Relaxed structures: MoO3

The amount of Gd in MoO3 was varied, by putting it in place of one Mo atom in cells of 32 and 16 atoms. In each cell the atoms and the lattice relaxed.

Gd substituting for Mo in MoO3 (Pnma), 25% Gd, spin-polarized, relaxed in rVV10 (our DFT code):
16
Lattice="0 3.8089 0 -0.09 0 4.1127 13.4111 0 -0.3825" pbc="T T T"
O 12.321 0.952 -0.305
O 0.651 2.857 0.161
Gd 1.189 0.952 1.018
Mo 8.011 0.952 1.289
O 9.673 0.952 1.565
O 7.465 2.857 1.622
O 5.696 0.952 1.685
O 3.537 2.857 1.706
O 12.134 2.857 1.688
Mo 5.227 2.857 2.021
O 2.182 0.952 3.081
Mo 11.874 2.857 3.436
O 7.769 0.952 3.66
O 10.174 2.857 3.652
O 5.354 2.857 3.754
O 3.221 0.952 3.92

Gd substituting for Mo in MoO3 (Pnma), 25% Gd, spin-polarized, relaxed in r2SCAN+rVV10 (VASP):
16
Lattice="0 3.7757 0 -0.075 0 4.0498 13.0874 0 -0.3347" pbc="T T T"
O 0.636 2.832 0.132
Gd 1.123 0.944 1.035
Mo 7.836 0.944 1.297
O 9.482 0.944 1.562
O 7.304 2.832 1.625
O 5.566 0.944 1.692
O 3.435 2.832 1.72
O 11.859 2.832 1.656
Mo 5.108 2.832 2.022
O 2.137 0.944 3.067
Mo 11.599 2.832 3.392
O 7.602 0.944 3.623
O 9.919 2.832 3.62
O 11.939 0.944 3.74
O 5.243 2.832 3.738
O 3.162 0.944 3.9
